Relaxed structures: ZnCdO2

Films of ZnCdO2 with (110) faces were cut to different thicknesses. Each has the bulk's composition, and bare surfaces. Indices refer to the conventional cell of the ordered crystal (P4/mmm). On the cubic axes of the simpler crystal in which Zn and Cd aren't told apart, (110) is of the type {100}. The in-plane lattice was held at the bulk's, and all atoms relaxed.

The (110) surface of ZnCdO2 (P4/mmm), 4.6 Å film, relaxed in PBE (VASP):
8
Lattice="4.5858 0 0 0 4.6037 0 0 0 15.2949" pbc="T T F"
Cd 2.293 0 6.406
O 2.293 2.302 6.431
O 0 0 6.579
Zn 0 2.302 6.676
Zn 0 0 8.619
O 0 2.302 8.715
O 2.293 0 8.864
Cd 2.293 2.302 8.888

The (110) surface of ZnCdO2 (P4/mmm), 6.9 Å film, relaxed in PBE (VASP):
12
Lattice="4.5858 0 0 0 4.6037 0 0 0 17.5897" pbc="T T F"
Cd 2.293 0 6.407
O 2.293 2.302 6.393
O 0 0 6.697
Zn 0 2.302 6.706
Zn 0 0 8.795
O 2.293 0 8.795
O 0 2.302 8.795
Cd 2.293 2.302 8.795
O 0 0 10.893
Zn 0 2.302 10.884
Cd 2.293 0 11.183
O 2.293 2.302 11.197

The (110) surface of ZnCdO2 (P4/mmm), 9.2 Å film, relaxed in PBE (VASP):
16
Lattice="4.5858 0 0 0 4.6037 0 0 0 19.8846" pbc="T T F"
Cd 2.293 0 6.389
O 2.293 2.302 6.39
O 0 0 6.719
Zn 0 2.302 6.756
Zn 0 0 8.811
O 2.293 0 8.776
Cd 2.293 2.302 8.781
O 0 2.302 8.862
O 0 0 11.023
Cd 2.293 0 11.104
Zn 0 2.302 11.074
O 2.293 2.302 11.108
Zn 0 0 13.128
O 0 2.302 13.166
O 2.293 0 13.494
Cd 2.293 2.302 13.495

The (110) surface of ZnCdO2 (P4/mmm), 11.5 Å film, relaxed in PBE (VASP):
20
Lattice="4.5858 0 0 0 4.6037 0 0 0 22.1794" pbc="T T F"
Cd 2.293 0 6.388
O 2.293 2.302 6.382
O 0 0 6.731
Zn 0 2.302 6.761
Zn 0 0 8.834
O 2.293 0 8.771
Cd 2.293 2.302 8.765
O 0 2.302 8.874
O 0 0 11.09
Cd 2.293 0 11.09
Zn 0 2.302 11.09
O 2.293 2.302 11.09
Zn 0 0 13.346
O 0 2.302 13.305
O 2.293 0 13.408
Cd 2.293 2.302 13.414
O 0 0 15.448
Zn 0 2.302 15.418
Cd 2.293 0 15.791
O 2.293 2.302 15.797
